Relaxed structures: InGa4Al3As8

In InGa4Al3As8, one Al atom in 6 (site 1 of 3) was replaced by Be, Sn or Hg. All runs used one cell of 32 atoms, in which the atoms and the lattice relaxed.

InGa4Al3As8 (Pm), relaxed in r2SCAN:
{"group": "Pm", "cell": {"a": 7.014, "b": 4.048, "c": 13.434, "beta": 100.07}, "sites": [["Al", "1b", 0.0007, 0.5, 0.5005], ["Al", "1b", 0.5003, 0.5, 0], ["Al", "1b", 0.7531, 0.5, 0.7547], ["As", "1a", 0.1743, 0, 0.5662], ["As", "1a", 0.4341, 0, 0.3017], ["As", "1a", 0.6879, 0, 0.061], ["As", "1a", 0.9376, 0, 0.8153], ["As", "1b", 0.1861, 0.5, 0.0601], ["As", "1b", 0.4373, 0.5, 0.8131], ["As", "1b", 0.7059, 0.5, 0.5708], ["As", "1b", 0.9379, 0.5, 0.3126], ["Ga", "1a", 0.0001, 0, 0.0002], ["Ga", "1a", 0.2479, 0, 0.7524], ["Ga", "1a", 0.752, 0, 0.2473], ["Ga", "1b", 0.2457, 0.5, 0.2452], ["In", "1a", 0.4991, 0, 0.499]]}

InGa4Al3As8 (Pm), relaxed in HSE06:
{"group": "Pm", "cell": {"a": 7.023, "b": 4.055, "c": 13.463, "beta": 100.05}, "sites": [["Al", "1b", 0.0006, 0.5, 0.5004], ["Al", "1b", 0.5003, 0.5, 0.9999], ["Al", "1b", 0.7531, 0.5, 0.7545], ["As", "1a", 0.1745, 0, 0.566], ["As", "1a", 0.4342, 0, 0.3024], ["As", "1a", 0.6876, 0, 0.0611], ["As", "1a", 0.9373, 0, 0.8151], ["As", "1b", 0.1863, 0.5, 0.0601], ["As", "1b", 0.4376, 0.5, 0.8131], ["As", "1b", 0.7054, 0.5, 0.5705], ["As", "1b", 0.9379, 0.5, 0.3126], ["Ga", "1a", 0.2481, 0, 0.7524], ["Ga", "1a", 0.7519, 0, 0.2475], ["Ga", "1a", 0.9999, 0, 0.0001], ["Ga", "1b", 0.246, 0.5, 0.2454], ["In", "1a", 0.4992, 0, 0.4993]]}

Be substituting for Al (site 1 of 3) in InGa4Al3As8 (Pm), 1 in 6, relaxed in r2SCAN:
32
Lattice="-6.9979 3.9987 -0.0071 -6.9979 -3.9987 -0.0071 4.6787 0 13.1917" pbc="T T T"
Ga -7.002 -0.002 -0.005
Ga -0.004 0.002 0.002
As -5.831 -1.999 0.807
As -9.318 -0.003 0.812
As -2.321 0.003 0.819
As -5.831 1.999 0.793
Ga -5.849 1.999 3.235
Ga -5.893 -1.999 3.26
Ga -9.281 -0.037 3.28
Ga -2.283 0.037 3.287
As -11.644 0.003 3.984
As -4.646 -0.003 3.992
As -8.155 1.999 4.121
As -8.151 -1.999 4.259
Be -8.15 -1.999 6.567
In -4.709 0.044 6.594
Al -8.126 1.999 6.6
In -4.709 3.955 6.594
As -7.161 -0.107 7.412
As -0.164 0.107 7.419
As -3.381 -1.999 7.522
As -3.226 1.999 7.473
Ga -7.014 -0.004 9.855
Ga -0.016 0.004 9.862
Al -3.476 1.999 9.899
Al -3.486 -1.999 9.952
As -5.831 -1.999 10.711
As -9.315 -0.004 10.741
As -2.317 0.004 10.748
As -5.823 1.999 10.685
Al -5.817 -1.999 13.176
Al -5.816 1.999 13.172

Be substituting for Al (site 1 of 3) in InGa4Al3As8 (Pm), 1 in 6, relaxed in PBEsol:
32
Lattice="-6.9647 4.0018 -0.0008 -6.9647 -4.0018 -0.0008 4.6447 0 13.1559" pbc="T T T"
Ga -6.967 -0.002 0.003
Ga -0.002 0.002 0.003
As -5.807 -2.001 0.814
As -9.277 -0.003 0.824
As -2.312 0.003 0.825
As -5.808 2.001 0.8
Ga -5.82 2.001 3.238
Ga -5.865 -2.001 3.263
Ga -9.237 -0.039 3.285
Ga -2.272 0.039 3.286
As -11.595 0.004 3.994
As -4.631 -0.004 3.995
As -8.123 2.001 4.118
As -8.117 -2.001 4.268
Be -8.105 -2.001 6.549
In -4.687 0.049 6.592
Al -8.084 2.001 6.592
In -4.687 3.953 6.592
As -7.144 -0.12 7.393
As -0.179 0.12 7.394
As -3.204 2.001 7.446
As -3.378 -2.001 7.499
Ga -6.991 -0.006 9.831
Ga -0.026 0.006 9.832
Al -3.478 -2.001 9.928
Al -3.467 2.001 9.869
As -5.82 -2.001 10.686
As -9.283 -0.005 10.725
As -2.318 0.005 10.725
As -5.811 2.001 10.654
Al -5.8 -2.001 13.148
Al -5.799 2.001 13.14

Be substituting for Al (site 1 of 3) in InGa4Al3As8 (Pm), 1 in 6, relaxed in HSE06:
32
Lattice="-6.9776 4.0174 -0.0029 -6.9776 -4.0174 -0.0029 4.6571 0 13.2249" pbc="T T T"
Ga -6.982 -0.002 0
Ga -0.004 0.002 0.003
As -5.817 -2.009 0.812
As -9.301 -0.003 0.822
As -2.324 0.003 0.825
As -5.817 2.009 0.8
Ga -5.83 2.009 3.249
Ga -5.873 -2.009 3.272
Ga -9.259 -0.038 3.296
Ga -2.281 0.038 3.299
As -11.623 0.004 4.016
As -4.645 -0.004 4.019
As -8.141 2.009 4.137
As -8.135 -2.009 4.276
Be -8.118 -2.009 6.572
In -4.687 0.043 6.621
Al -8.096 2.009 6.615
In -4.687 3.975 6.621
As -7.153 -0.113 7.436
As -0.175 0.113 7.439
As -3.378 -2.009 7.543
As -3.218 2.009 7.492
Ga -6.996 -0.005 9.886
Ga -0.019 0.005 9.889
Al -3.463 2.009 9.923
Al -3.475 -2.009 9.978
As -5.819 -2.009 10.743
As -5.811 2.009 10.714
As -9.299 -0.004 10.777
As -2.322 0.004 10.78
Al -5.807 -2.009 13.212
Al -5.806 2.009 13.206

Sn substituting for Al (site 1 of 3) in InGa4Al3As8 (Pm), 1 in 6, relaxed in r2SCAN:
32
Lattice="-7.0561 4.0997 -0.0111 -7.0561 -4.0997 -0.0111 4.7251 0 13.3102" pbc="T T T"
Ga -7.054 -0.002 0.006
Ga 0.002 0.002 0.017
Al -10.574 2.05 0.004
Al -3.53 2.05 0
As -5.881 -2.05 0.771
As -9.411 0 0.777
As -2.355 0 0.789
As -5.891 2.05 0.778
Ga -5.886 -2.05 3.225
Ga -9.416 0.031 3.243
Ga -5.907 2.05 3.239
Ga -2.36 -0.031 3.254
As -8.26 -2.05 3.989
As -11.779 -0.001 3.968
As -4.723 0.001 3.98
As -8.24 2.05 4.122
Sn -8.143 -2.05 6.645
Al -1.206 -2.05 6.62
In -11.728 0.011 6.577
In -4.672 -0.011 6.588
As -3.428 -2.05 7.591
As -0.018 -0.155 7.602
As -7.074 0.155 7.59
As -3.494 2.05 7.632
Al -3.497 -2.05 10.05
Ga -7.042 0.018 10.072
Ga 0.014 -0.018 10.084
Al -3.486 2.05 10.091
As -5.861 -2.05 10.812
As -9.397 0.008 10.839
As -5.847 2.05 10.85
As -2.341 -0.008 10.85

Sn substituting for Al (site 1 of 3) in InGa4Al3As8 (Pm), 1 in 6, relaxed in PBEsol:
32
Lattice="-7.0491 4.0927 -0.0122 -7.0491 -4.0927 -0.0122 4.7225 0 13.2812" pbc="T T T"
Ga -7.045 -0.002 0.006
Ga 0.004 0.002 0.018
Al -10.563 2.046 0.005
Al -3.524 2.046 0
As -5.877 -2.046 0.77
As -9.397 -0.001 0.775
As -2.348 0.001 0.787
As -5.884 2.046 0.775
Ga -5.878 -2.046 3.222
Ga -9.403 0.031 3.237
Ga -2.354 -0.031 3.249
Ga -5.896 2.046 3.23
As -8.249 -2.046 3.98
As -11.764 -0.001 3.956
As -4.715 0.001 3.968
As -8.227 2.046 4.102
Sn -8.148 -2.046 6.63
Al -1.202 -2.046 6.595
In -11.716 0.017 6.557
In -4.667 -0.017 6.569
As -3.421 -2.046 7.574
As -0.015 -0.149 7.584
As -7.064 0.149 7.572
As -3.506 2.046 7.616
Al -3.493 -2.046 10.032
Ga -7.034 0.014 10.05
Ga 0.015 -0.014 10.062
Al -3.485 2.046 10.075
As -5.857 -2.046 10.785
As -9.384 0.008 10.814
As -2.335 -0.008 10.826
As -5.847 2.046 10.82

Sn substituting for Al (site 1 of 3) in InGa4Al3As8 (Pm), 1 in 6, relaxed in HSE06:
32
Lattice="-7.0542 4.1035 -0.0093 -7.0542 -4.1035 -0.0093 4.7204 0 13.3502" pbc="T T T"
Ga -7.055 -0.002 -0.001
Ga -0.001 0.002 0.008
Al -10.566 2.052 -0.001
Al -3.529 2.052 -0.006
As -5.876 -2.052 0.772
As -9.411 0 0.785
As -2.357 0 0.794
As -5.889 2.052 0.782
Ga -5.891 -2.052 3.231
Ga -9.42 0.026 3.254
Ga -2.366 -0.026 3.263
Ga -5.91 2.052 3.25
As -8.261 -2.052 4.009
As -11.782 -0.001 3.999
As -4.727 0.001 4.008
As -8.248 2.052 4.14
Al -1.216 -2.052 6.645
In -11.727 0 6.612
In -4.673 0 6.621
Sn -8.11 -2.052 6.672
As -3.442 -2.052 7.613
As -0.018 -0.172 7.632
As -7.072 0.172 7.623
As -3.47 2.052 7.649
Al -3.502 -2.052 10.077
Ga -7.041 0.026 10.104
Ga 0.013 -0.026 10.113
Al -3.483 2.052 10.111
As -5.866 -2.052 10.844
As -9.399 0.009 10.869
As -2.345 -0.009 10.878
As -5.838 2.052 10.884

Hg substituting for Al (site 1 of 3) in InGa4Al3As8 (Pm), 1 in 6, relaxed in r2SCAN:
32
Lattice="-6.9877 4.0636 0.0125 -6.9877 -4.0636 0.0125 4.6351 0 13.3752" pbc="T T T"
Ga -6.988 -0.001 0.018
Ga 0 0.001 0.006
As -5.816 -2.032 0.797
As -9.322 0.008 0.819
As -2.334 -0.008 0.807
As -5.832 2.032 0.827
Ga -5.83 -2.032 3.242
Ga -9.301 0.011 3.284
Ga -2.314 -0.011 3.271
Ga -5.848 2.032 3.291
As -8.152 -2.032 4.021
As -11.651 0.001 4.065
As -4.663 -0.001 4.052
As -8.161 2.032 4.203
Hg -8.124 -2.032 6.574
In -4.682 -0.002 6.675
In 2.305 0.002 6.663
Al -8.159 2.032 6.714
As -3.41 -2.032 7.656
As -0.089 -0.084 7.662
As -7.076 0.084 7.675
As -3.475 2.032 7.727
Al -3.503 -2.032 10.112
Ga -7.016 0.018 10.116
Ga -0.028 -0.018 10.104
Al -3.511 2.032 10.153
As -5.85 -2.032 10.905
As -9.343 0.004 10.948
As -2.355 -0.004 10.936
As -5.845 2.032 10.948
Al -5.845 -2.032 13.391
Al -5.839 2.032 13.391

Hg substituting for Al (site 1 of 3) in InGa4Al3As8 (Pm), 1 in 6, relaxed in PBEsol:
32
Lattice="-6.974 4.0569 0.0124 -6.974 -4.0569 0.0124 4.6261 0 13.3493" pbc="T T T"
Ga -6.973 -0.001 0.019
Ga 0.001 0.001 0.007
As -5.806 -2.028 0.799
As -9.302 0.007 0.82
As -2.328 -0.007 0.808
As -5.822 2.028 0.827
Ga -5.818 -2.028 3.24
Ga -9.284 0.01 3.28
Ga -2.31 -0.01 3.268
Ga -5.835 2.028 3.287
As -8.137 -2.028 4.023
As -4.654 -0.002 4.048
As -11.628 0.002 4.06
As -8.145 2.028 4.19
Hg -8.104 -2.028 6.563
In -4.676 0.001 6.664
In 2.298 -0.001 6.651
Al -8.138 2.028 6.693
As -3.404 -2.028 7.637
As -0.093 -0.074 7.645
As -7.067 0.074 7.657
As -3.457 2.028 7.702
Al -3.497 -2.028 10.091
Ga -7.002 0.017 10.094
Ga -0.028 -0.017 10.082
Al -3.505 2.028 10.129
As -5.842 -2.028 10.882
As -9.323 0.004 10.928
As -2.349 -0.004 10.915
As -5.837 2.028 10.921
Al -5.834 -2.028 13.365
Al -5.827 2.028 13.364

Hg substituting for Al (site 1 of 3) in InGa4Al3As8 (Pm), 1 in 6, relaxed in HSE06:
32
Lattice="-7.0161 4.058 0.0054 -7.0161 -4.058 0.0054 4.6675 0 13.4117" pbc="T T T"
Ga -7.018 -0.001 0.009
Ga -0.002 0.001 0.004
Al -10.519 2.029 0.007
As -5.837 -2.029 0.795
As -9.359 0.007 0.812
As -2.343 -0.007 0.806
As -5.851 2.029 0.821
Ga -5.856 -2.029 3.248
Ga -9.34 0.005 3.283
Ga -2.324 -0.005 3.278
Ga -5.866 2.029 3.294
As -8.18 -2.029 4.039
As -11.693 0.002 4.069
As -4.677 -0.002 4.063
As -8.191 2.029 4.195
Hg -8.153 -2.029 6.6
Al -1.177 -2.029 6.699
In -4.696 0.003 6.686
In 2.32 -0.003 6.681
As -3.415 -2.029 7.667
As -0.073 -0.088 7.679
As -7.089 0.088 7.684
As -3.477 2.029 7.737
Al -3.506 -2.029 10.13
Ga -7.034 0.02 10.135
Ga -0.018 -0.02 10.129
Al -3.52 2.029 10.167
As -5.859 -2.029 10.924
As -9.37 0.003 10.961
As -2.354 -0.003 10.956
As -5.854 2.029 10.97
Al -5.856 -2.029 13.414
